Crystal record: BaCeO2F2 (R3m)

The starting structure is that of LaOF (R-3m), with La replaced by equal parts of Ba and Ce in one ordered arrangement.

How was it computed?
The geometry is from PBE (GPAW, 800 eV cutoff) under symmetry constraints. Single-point runs followed with the hybrid HSE03 (VASP). Values from PBE+U (VASP; U = 5 eV on Ce f) and the machine-learned potential SevenNet-l3i5 follow a separate relaxation.

Computing times, on virtual CPUs of a shared server
Method | k-points | One run
PBE (GPAW) | 7×7×7 | 4.7 min on 2 CPUs
PBE+U (VASP) | 7×7×7 | not given
r2SCAN (VASP) | 7×7×7 | not given
HSE03 (VASP) | 4×4×4 | not given
SevenNet-l3i5 | n/a | under 1 s on 1 CPU
One run is the wall time to compute the 6-atom cell from scratch, at fixed geometry with those k-points, plus any analysis of its bands, orbitals and charges, which differs between methods.

Where are the atoms?
The crystal is trigonal (R3m). Its primitive cell in extended XYZ format, in Å:
6
Lattice="2.0484 3.548 0 -2.0484 3.548 0 0 -2.3653 6.9366" pbc="T T T"
O 0 2.365 6.41
O 0 2.365 1.172
F 0 4.731 3.986
F 0 0 2.43
Ba 0 0 5.276
Ce 0 4.731 1.536

Ba has 4 F at 2.69 to 2.85 and 4 O at 2.62 to 2.83 Å; Ce has 4 F at 2.45 to 2.53 and 4 O at 2.06 to 2.39 Å.

What is known of its stability?
At 0 K, PBE in the program VASP finds no imaginary vibration at the zone centre, though SevenNet-l3i5 finds it unstable against strain.

What does the calculation predict?
Property | Method and value
Band gap (eV) | PBE gives 1.87, HSE03 gives 3.26, PBE+U gives 2.25
Formation energy (eV/atom) | PBE gives −3.464, SevenNet-l3i5 gives −3.512
Volume per atom (Å³) | PBE gives 16.80, PBE+U gives 17.05, SevenNet-l3i5 gives 16.97
Bulk modulus (GPa) | PBE gives 91
Shear modulus (GPa) | PBE gives 31
Debye temperature from elasticity (K) | PBE gives 302

In PBE the gap is direct; the valence edge is mainly O p; the conduction edge is mainly Ce f.